Hexagonal AlB5N5Sb from first principles

This crystal was derived from AlB5N5P (P-6m2; itself made from BN by substitution) by replacing P by Sb.

Method
The geometry is from r2SCAN+rVV10 (VASP, 520 eV cutoff) under symmetry constraints.

Computing times, on virtual CPUs of a shared AMD EPYC server
Method | k-points | One run
r2SCAN+rVV10 (VASP) | 12×12×2 | 4.7 min on 2 CPUs
MGGAC (VASP) | 12×12×2 | 5.1 min on 1 CPU
r2SCAN (VASP) | 12×12×2 | 28 min on 1 CPU
HSE06 (VASP) | 7×7×1 | 7.4 min on 12 CPUs
One run is the wall time to compute the 12-atom cell from scratch, at fixed geometry with those k-points, plus any analysis of its bands, orbitals and charges, which differs between methods.

A machine-learned potential finds that this structure, once disturbed, distorts and gains at least 3124 meV per atom.

Structure
The crystal is hexagonal (P-6m2). Its primitive cell in JSON:
{"lattice_angstrom": [[3.1172, 0.0, 0.0], [-1.5586, 2.6996, 0.0], [0.0, 0.0, 19.6893]], "species": ["B", "B", "B", "B", "B", "N", "N", "N", "N", "N", "Al", "Sb"], "fractional": [[0.0, 0.0, 0.8249], [0.0, 0.0, 0.6645], [0.0, 0.0, 0.1751], [0.0, 0.0, 0.5], [0.0, 0.0, 0.3355], [0.6667, 0.3333, 0.6646], [0.3333, 0.6667, 0.8256], [0.3333, 0.6667, 0.1744], [0.6667, 0.3333, 0.3354], [0.3333, 0.6667, 0.5], [0.0, 0.0, 0.0], [0.6667, 0.3333, 0.0]]}

Al has 3 Sb at 1.80 Å; B has 3 N at 1.80 Å.

Properties
Method | Formation energy (eV/atom) | Volume per atom (Å³)
r2SCAN+rVV10 | 2.322 | 13.81

It has no band gap in r2SCAN+rVV10. The hybrid r2SCAN0 in the program VASP has no result, as it ends with partly filled bands, in which exact exchange at long range can trap a run.

Stability
In r2SCAN+rVV10 it is unstable against its elements.